Crystal record: Ba2CuCl6 (I4/mmm)

Ba2CuCl6 was built from Ba2CuF6 (I4/mmm) by replacing F by Cl.

r2SCAN: meta-GGA DFT (VASP), gave the structure
PBEsol: plane-wave DFT (GPAW), relaxed for itself
SevenNet-0: machine-learned potential, relaxed for itself
OFR2: meta-GGA DFT (VASP), relaxed for itself

Computing times, on virtual CPUs of a shared Intel Xeon server
Method | k-points | One run
r2SCAN (VASP) | 6×6×6 | not given
r2SCAN (GPAW) | 6×6×6 | 6.4 min on 8 CPUs
PBEsol (GPAW) | 6×6×6 | 2.3 min on 8 CPUs
TPSS (VASP) | 6×6×6 | not given
OFR2 (VASP) | 6×6×6 | not given
SevenNet-0 | n/a | under 1 s on 1 CPU
PBEsol+DMFT (w2dynamics) | 8×8×8 | not given
One run is the wall time to compute the 9-atom cell from scratch, at fixed geometry with those k-points, plus any analysis of its bands, orbitals and charges, which differs between methods. DMFT's k-points and times are for primitive cells, which can have fewer atoms, and one run covers its bands and all the iterations of its loop.

A machine-learned potential finds that this structure, once disturbed, distorts and gains at least 34 meV per atom. OFR2 is an orbital-free form of r2SCAN, made for metals, which takes the density's Laplacian in place of the kinetic energy density. The density of states is a broadened average over interpolated bands, and can be 20% or more from the value at the Fermi level itself.

Tetragonal, I4/mmm (No. 139), with a = 4.968 Å, c = 18.401 Å
Cl 4c (0, 1/2, 0), 4d (0, 1/2, 1/4), 4e (0, 0, 0.1207)
Cu 2a (0, 0, 0)
Ba 4e (0, 0, 0.3557)

Formation energy (eV/atom): r2SCAN gives −2.142, PBEsol gives −1.908, SevenNet-0 gives −1.913, OFR2 gives −2.021
Volume per atom (Å³): r2SCAN gives 25.23, PBEsol gives 24.27, SevenNet-0 gives 25.72, OFR2 gives 24.18
Bulk modulus (GPa): SevenNet-0 gives 33
Density of states at E_F (states/eV per atom): r2SCAN gives 0.33, PBEsol gives 0.33, OFR2 gives 0.33

It has no band gap in r2SCAN, and the states at the Fermi level are mainly Cu d and Cl p. The hybrid HSE06 in the program VASP has no result, as it failed a test of convergence. Dynamical mean-field theory (PBEsol+DMFT in w2dynamics; U = 9.4 eV and J = 0.98 eV on Cu d; a static U of 4 eV on Cl p) describes the paramagnet at 600 K. Such results depend on U and J, and some true Mott insulators stay metals. The paramagnet is a Fermi liquid. It has a mass enhancement of 1.1 and no large unscreened d moment.

At 0 K, SevenNet-0 finds it unstable, with imaginary vibration in a supercell of 36 atoms (down to 77i cm⁻¹).